Relaxed structures: Ba3Ni2O6

In Ba3Ni2O6, one Ni atom in 8 was replaced by Co, Cd or Pt. All runs used one cell of 44 atoms, in which the atoms and the lattice relaxed.

Ba3Ni2O6 (I4/mmm), spin-polarized, relaxed in PBEsol:
{"group": "I4/mmm", "cell": {"a": 3.859, "c": 21.314}, "sites": [["Ba", "2a", 0, 0, 0], ["Ba", "4e", 0, 0, 0.1811], ["Ni", "4e", 0, 0, 0.3964], ["O", "4e", 0, 0, 0.3074], ["O", "8g", 0, 0.5, 0.0882]]}

Ba3Ni2O6 (I4/mmm), spin-polarized, relaxed in HSE06:
{"group": "I4/mmm", "cell": {"a": 3.903, "c": 21.606}, "sites": [["Ba", "2a", 0, 0, 0], ["Ba", "4e", 0, 0, 0.1818], ["Ni", "4e", 0, 0, 0.3972], ["O", "4e", 0, 0, 0.3082], ["O", "8g", 0, 0.5, 0.0877]]}

Co substituting for Ni in Ba3Ni2O6 (I4/mmm), 1 in 8, spin-polarized, relaxed in r2SCAN:
44
Lattice="-7.8247 0.0001 0 -0.0001 7.8247 0 1.9562 1.9562 -10.7874" pbc="T T T"
Ba -5.863 1.961 -10.783
Ba -1.961 1.961 -10.777
Ba -5.863 5.863 -10.777
Ba -1.961 5.864 -10.786
O -3.913 1.952 -8.899
O 0.001 1.956 -8.893
O -5.872 3.912 -8.899
O -1.952 3.915 -8.897
O -3.91 5.872 -8.897
O -0.003 5.869 -8.892
O -5.869 7.826 -8.893
O -1.956 7.822 -8.892
Ni -3.914 3.911 -8.561
Ni 0.002 3.911 -8.561
Ni -3.914 7.826 -8.561
Ni 0.002 7.826 -8.56
Ba -5.869 1.956 -6.899
Ba -1.956 1.956 -6.879
Ba -5.869 5.869 -6.879
Ba -1.956 5.869 -6.92
O -3.909 3.916 -6.641
O -0.003 3.915 -6.642
O -3.909 7.822 -6.642
O -0.003 7.822 -6.639
O -1.956 1.956 -4.154
O -5.869 5.869 -4.154
O -5.869 1.956 -4.145
O -1.956 5.869 -4.07
Ba -3.953 3.872 -3.923
Ba 0.041 3.871 -3.921
Ba -3.953 7.866 -3.921
Ba 0.041 7.865 -3.922
Co -1.956 5.869 -2.254
Ni -5.869 1.956 -2.186
Ni -1.956 1.956 -2.221
Ni -5.869 5.869 -2.221
O -3.918 1.956 -1.874
O 0.006 1.956 -1.874
O -5.869 3.907 -1.874
O -1.956 3.987 -1.91
O -3.838 5.869 -1.91
O -0.075 5.868 -1.91
O -5.868 7.83 -1.874
O -1.956 7.75 -1.91

Cd substituting for Ni in Ba3Ni2O6 (I4/mmm), 1 in 8, spin-polarized, relaxed in r2SCAN:
44
Lattice="-7.9287 0.0012 -0.0003 -0.0012 7.9287 0.0003 1.9815 1.9815 -10.7509" pbc="T T T"
Ba -5.899 2.031 -10.724
Ba -2.03 2.029 -10.724
Ba -5.901 5.9 -10.724
Ba -2.03 5.9 -10.717
O 0.003 1.981 -8.88
O 0.004 5.947 -8.886
O -5.949 7.933 -8.88
O -1.983 7.934 -8.886
O -3.968 1.993 -8.823
O -5.937 3.962 -8.823
O -1.995 3.959 -8.829
O -3.971 5.935 -8.829
Ni -0.002 7.928 -8.557
Ni -3.964 3.966 -8.494
Ni -0.001 3.965 -8.524
Ni -3.965 7.929 -8.524
Ba -5.953 1.976 -6.897
Ba -1.976 1.975 -6.898
Ba -5.955 5.954 -6.898
Ba -1.976 5.953 -6.88
O -3.979 3.951 -6.582
O 0.01 3.951 -6.605
O -3.979 7.94 -6.605
O 0.011 7.941 -6.629
O -1.978 5.952 -4.227
O -5.947 1.983 -4.121
O -1.981 1.98 -4.13
O -5.95 5.949 -4.13
Ba -3.959 3.971 -3.927
Ba -0.008 3.97 -3.928
Ba -3.96 7.922 -3.928
Ba -0.006 7.923 -3.925
Ni -5.946 1.984 -2.316
Ni -1.987 1.982 -2.272
Ni -5.948 5.943 -2.272
Cd -1.984 5.946 -2.077
O -4.086 1.982 -2.013
O 0.125 1.983 -2.012
O -5.948 3.844 -2.013
O -5.947 8.055 -2.012
O -1.984 3.738 -1.727
O -4.192 5.946 -1.727
O 0.225 5.948 -1.726
O -1.982 8.155 -1.726

Cd substituting for Ni in Ba3Ni2O6 (I4/mmm), 1 in 8, spin-polarized, relaxed in PBEsol (doubtful):
44
Lattice="-7.8342 -0.001 -0.0004 0.001 7.8342 0.0004 1.9583 1.9583 -10.6363" pbc="T T T"
Ba -5.839 1.994 -10.619
Ba -1.996 1.995 -10.618
Ba -5.839 5.837 -10.618
Ba -1.995 5.838 -10.615
O 0.002 1.964 -8.774
O 0.009 5.869 -8.778
O -5.869 7.836 -8.774
O -1.964 7.842 -8.778
O -3.92 1.961 -8.733
O -5.872 3.913 -8.733
O -1.962 3.908 -8.738
O -3.926 5.871 -8.738
Ni -3.917 3.916 -8.4
Ni 0 3.917 -8.424
Ni -3.917 7.833 -8.424
Ni 0.001 7.834 -8.448
Ba -5.88 1.953 -6.818
Ba -1.955 1.954 -6.81
Ba -5.88 5.878 -6.81
Ba -1.953 5.88 -6.818
O 0.011 3.905 -6.556
O -3.928 7.844 -6.556
O 0.012 7.846 -6.565
O -3.93 3.903 -6.521
O -1.954 5.88 -4.263
O -5.877 1.956 -4.124
O -1.956 1.956 -4.108
O -5.877 5.877 -4.108
Ba -3.911 3.922 -3.867
Ba -0.005 3.922 -3.865
Ba -3.911 7.829 -3.865
Ba -0.004 7.829 -3.867
Ni -5.875 1.958 -2.289
Ni -1.959 1.958 -2.202
Ni -5.875 5.874 -2.202
Cd -1.958 5.875 -2.11
O -3.973 1.958 -1.939
O 0.057 1.958 -1.94
O -5.876 3.86 -1.939
O -5.875 7.89 -1.94
O -1.957 3.723 -1.744
O -4.111 5.876 -1.744
O 0.194 5.875 -1.744
O -1.958 8.028 -1.744

Cd substituting for Ni in Ba3Ni2O6 (I4/mmm), 1 in 8, spin-polarized, relaxed in HSE06:
44
Lattice="-7.9744 -0.0007 -0.001 0.0007 7.9744 0.001 1.9924 1.9924 -10.7415" pbc="T T T"
O 0.003 2.096 -8.88
O 0.01 6.087 -8.882
O -5.877 7.977 -8.88
O -1.887 7.984 -8.882
O -3.99 1.908 -8.841
O -6.065 3.984 -8.841
O -2.113 3.975 -8.83
O -3.999 5.86 -8.83
Ni -3.969 4.005 -8.473
Ni 0.031 3.954 -8.497
Ni -4.02 8.004 -8.497
Ni -0.024 7.95 -8.517
Ba -5.985 1.988 -6.877
Ba -1.991 1.988 -6.875
Ba -5.986 5.983 -6.875
Ba -1.99 5.984 -6.845
O -4.056 3.917 -6.566
O -0.03 4.01 -6.586
O -3.964 7.944 -6.586
O 0.063 8.036 -6.602
O -1.994 5.98 -4.232
O -5.981 1.993 -4.094
O -1.995 1.992 -4.123
O -5.982 5.979 -4.123
Ba -3.991 3.983 -3.91
Ba -0.006 3.986 -3.908
Ba -3.987 7.967 -3.908
Ba 0.004 7.977 -3.901
Ni -5.978 1.996 -2.301
Ni -2.011 1.992 -2.292
Ni -5.982 5.963 -2.292
Cd -1.998 5.976 -2.097
O -4.135 1.997 -2.024
O 0.166 1.996 -2.025
O -5.977 3.839 -2.024
O -5.978 8.139 -2.025
O -1.992 3.739 -1.687
O -4.235 5.982 -1.687
O 0.24 5.983 -1.698
O -1.991 8.214 -1.698
Ba -7.917 0.056 -0.038
Ba -4.038 0.058 -0.036
Ba -7.916 3.935 -0.036
Ba -4.035 3.939 -0.013

Pt substituting for Ni in Ba3Ni2O6 (I4/mmm), 1 in 8, spin-polarized, relaxed in PBEsol:
44
Lattice="-7.7599 0 0.0002 0 7.7599 -0.0002 1.9403 1.9403 -10.666" pbc="T T T"
Ba -5.799 1.961 -10.641
Ba -1.96 1.961 -10.637
Ba -5.799 5.8 -10.637
Ba -1.961 5.799 -10.637
O -3.879 1.943 -8.773
O 0 1.948 -8.803
O -5.817 3.881 -8.773
O -1.943 3.882 -8.769
O -3.878 5.817 -8.769
O -0.001 5.812 -8.798
O -5.812 7.76 -8.803
O -1.947 7.758 -8.798
Ni 0.001 3.88 -8.452
Ni -3.88 7.761 -8.452
Ni 0.001 7.761 -8.493
Ni -3.88 3.88 -8.437
Ba -5.823 1.937 -6.829
Ba -1.936 1.937 -6.814
Ba -5.823 5.824 -6.814
Ba -1.936 5.824 -6.823
O 0.001 7.761 -6.585
O -3.88 3.88 -6.532
O 0.001 3.88 -6.548
O -3.88 7.761 -6.548
O -1.937 5.823 -4.153
O -5.822 1.938 -4.143
O -1.938 1.938 -4.137
O -5.822 5.822 -4.137
Ba -3.904 3.856 -3.889
Ba 0.024 3.856 -3.887
Ba -3.904 7.784 -3.887
Ba 0.025 7.785 -3.89
Ni -5.82 1.94 -2.225
Ni -1.94 1.94 -2.241
Ni -5.82 5.819 -2.241
Pt -1.941 5.819 -2.085
O -3.903 1.939 -1.907
O 0.023 1.939 -1.909
O -5.821 3.857 -1.907
O -5.821 7.783 -1.909
O -1.94 3.813 -1.817
O -3.947 5.82 -1.817
O 0.067 5.82 -1.82
O -1.939 7.827 -1.82

Pt substituting for Ni in Ba3Ni2O6 (I4/mmm), 1 in 8, spin-polarized, relaxed in HSE06 (doubtful):
44
Lattice="-7.8573 -0.0005 0.0008 0.0005 7.8573 -0.0008 1.9656 1.9656 -10.8139" pbc="T T T"
Ba -5.869 1.988 -10.771
Ba -1.984 1.989 -10.769
Ba -5.868 5.873 -10.769
Ba -1.985 5.872 -10.773
O -3.926 1.979 -8.942
O -0.001 2.036 -8.914
O -5.878 3.931 -8.942
O -2.016 3.931 -8.93
O -3.926 5.841 -8.93
O 0.001 5.833 -8.91
O -5.82 7.855 -8.914
O -2.024 7.858 -8.91
Ni -3.923 3.934 -8.616
Ni 0.021 3.931 -8.592
Ni -3.926 7.878 -8.592
Ni 0.006 7.862 -8.554
Ba -5.886 1.97 -6.905
Ba -1.968 1.973 -6.909
Ba -5.884 5.889 -6.909
Ba -1.969 5.887 -6.926
O -3.932 3.924 -6.654
O -0.015 3.935 -6.672
O -3.922 7.842 -6.672
O -0.002 7.855 -6.62
O -5.888 1.969 -4.224
O -1.966 1.968 -4.154
O -5.889 5.891 -4.154
O -1.968 5.889 -4.195
Ba -3.945 3.912 -3.969
Ba 0.018 3.912 -3.962
Ba -3.945 7.875 -3.962
Ba 0.017 7.874 -3.975
Ni -5.893 1.964 -2.282
Ni -1.963 1.965 -2.267
Ni -5.892 5.894 -2.267
O -3.936 1.964 -1.955
O 0.01 1.968 -1.957
O -5.893 3.921 -1.955
O -5.889 7.867 -1.957
Pt -1.963 5.894 -1.927
O -1.963 3.933 -1.818
O -3.924 5.894 -1.818
O -0.003 5.892 -1.821
O -1.965 7.854 -1.821
